Relaxed structures: W2MoS6

Sheets with different numbers of layers were taken from layered W2MoS6, stacked as in the bulk. Each sheet stands free in vacuum, and its atoms and in-plane lattice relaxed.

W2MoS6 (Cm), relaxed in r2SCAN+D3(BJ) (VASP):
{"group": "Cm", "cell": {"a": 12.47, "b": 3.172, "c": 9.576, "beta": 121.65}, "sites": [["Mo", "2a", 0.0005, 0, 0.9989], ["S", "2a", 0.0574, 0.5, 0.8601], ["S", "2a", 0.1666, 0.5, 0.5838], ["S", "2a", 0.2241, 0, 0.194], ["S", "2a", 0.3329, 0, 0.9162], ["S", "2a", 0.3911, 0.5, 0.5276], ["S", "2a", 0.5, 0.5, 0.2501], ["W", "2a", 0.1676, 0.5, 0.3332], ["W", "2a", 0.3346, 0, 0.6673]]}

A sheet of W2MoS6 (Cm), 1 layer, relaxed in r2SCAN+D3(BJ) (VASP):
9
Lattice="8.3942 0.0001 0 -0.5995 3.1151 0 0 0 16.1418" pbc="T T F"
S 3.602 0.693 6.511
S 0.602 1.731 6.513
S 5.993 2.769 6.512
W 1.801 0.347 8.071
Mo 7.19 1.384 8.071
W 4.205 2.424 8.071
S 3.602 0.693 9.632
S 0.602 1.731 9.629
S 5.993 2.769 9.631

A sheet of W2MoS6 (Cm), 2 layers, relaxed in r2SCAN+D3(BJ) (VASP):
18
Lattice="8.3927 0.0001 0 -0.5993 3.1145 0 0 0 22.1604" pbc="T T F"
S 3.604 0.694 6.417
S 0.604 1.731 6.419
S 5.995 2.769 6.418
W 1.803 0.347 7.977
Mo 7.191 1.384 7.977
W 4.207 2.424 7.977
S 3.604 0.694 9.536
S 0.604 1.731 9.533
S 5.995 2.769 9.536
S 0.001 0 12.628
S 5.392 1.038 12.625
S 2.401 2.077 12.625
W 3.604 0.693 14.184
W 0.6 1.73 14.185
Mo 5.988 2.767 14.184
S 0 0 15.742
S 5.391 1.038 15.744
S 2.402 2.077 15.744
